Crystal record: ScAlO3 (R3c)

ScAlO3 was built from InAlO3 (R3c; itself made from In2O3 by substitution) by replacing In by Sc.

Method
Structure relaxed by PBEsol in our DFT code. Also run on that structure: the hybrid HSE06 (our DFT code). Relaxed separately: the machine-learned potential MACE-MPA-0.

Computing times, on virtual CPUs of a shared Intel Xeon (Granite Rapids) server
Method | k-points | One run
PBEsol (our DFT code) | 7×7×7 | 38 s on 1 CPU
r2SCAN (VASP) | 7×7×7 | not given
HSE06 (our DFT code) | 4×4×4 | 2.2 min on 1 CPU
MACE-MPA-0 | n/a | under 1 s on 1 CPU
One run is the wall time to compute the 10-atom cell from scratch, at fixed geometry with those k-points, plus any analysis of its bands, orbitals and charges, which differs between methods.

Structure
The crystal is trigonal (R3c). Its primitive cell in JSON:
{"lattice_angstrom": [[2.532, 1.4618, 4.3842], [-2.532, 1.4618, 4.3842], [0.0, -2.9237, 4.3842]], "species": ["O", "O", "O", "O", "O", "O", "Al", "Al", "Sc", "Sc"], "fractional": [[0.0734, 0.7085, 0.4828], [0.7085, 0.4828, 0.0734], [0.4828, 0.0734, 0.7085], [0.9828, 0.2085, 0.5734], [0.5734, 0.9828, 0.2085], [0.2085, 0.5734, 0.9828], [0.851, 0.851, 0.851], [0.351, 0.351, 0.351], [0.6344, 0.6344, 0.6344], [0.1344, 0.1344, 0.1344]]}

Sc has 6 O at 2.05 to 2.19 Å; Al has 6 O at 1.88 to 1.97 Å.

Properties
Band gap (eV): PBEsol gives 4.75, HSE06 gives 6.71
Formation energy (eV/atom): PBEsol gives −3.323, MACE-MPA-0 gives −3.390
Volume per atom (Å³): PBEsol gives 9.74, MACE-MPA-0 gives 10.02
Bulk modulus (GPa): PBEsol gives 190, MACE-MPA-0 gives 180
Harmonic-mean hole mass (m_e): PBEsol gives 1.08
Shear modulus (GPa): PBEsol gives 103, MACE-MPA-0 gives 103

In PBEsol the gap is indirect; the valence edge is mainly O p; the conduction edge is mainly Sc d.

Stability
At 0 K, PBEsol finds no imaginary vibration at the zone centre.